Relaxed structures: NiSi

One point defect at a time was put into NiSi: Si vacancy; Ni vacancy. The perfect cell has 32 atoms. Its lattice was held, and the atoms relaxed.

A neutral Si vacancy in NiSi (P213), 32-atom cell, relaxed in PBEsol (VASP):
{"group": "R3", "cell": {"a": 12.639, "c": 7.74}, "sites": [["Ni", "3a", 0, 0, 0.0962], ["Ni", "9b", 0.0014, 0.5011, 0.1012], ["Ni", "9b", 0.0168, 0.1356, 0.6397], ["Ni", "9b", 0.0172, 0.6376, 0.633], ["Ni", "9b", 0.0337, 0.216, 0.9679], ["Ni", "9b", 0.1771, 0.4601, 0.9597], ["Si", "9b", 0.0017, 0.5021, 0.4044], ["Si", "9b", 0.047, 0.8558, 0.2064], ["Si", "9b", 0.054, 0.355, 0.1979], ["Si", "9b", 0.1348, 0.1157, 0.8651], ["Si", "9b", 0.1549, 0.6989, 0.1916]]}

A neutral Ni vacancy in NiSi (P213), 32-atom cell, relaxed in PBEsol (VASP):
{"group": "R3", "cell": {"a": 12.639, "c": 7.74}, "sites": [["Ni", "9b", 0.0134, 0.631, 0.1327], ["Ni", "9b", 0.0165, 0.132, 0.1297], ["Ni", "9b", 0.0359, 0.216, 0.467], ["Ni", "9b", 0.1655, 0.832, 0.9357], ["Ni", "9b", 0.1809, 0.4658, 0.4647], ["Si", "3a", 0, 0, 0.8854], ["Si", "9b", 0.0479, 0.8567, 0.6989], ["Si", "9b", 0.0518, 0.354, 0.7001], ["Si", "9b", 0.1314, 0.1116, 0.3703], ["Si", "9b", 0.1469, 0.7002, 0.7022], ["Si", "9b", 0.1675, 0.8318, 0.2365]]}
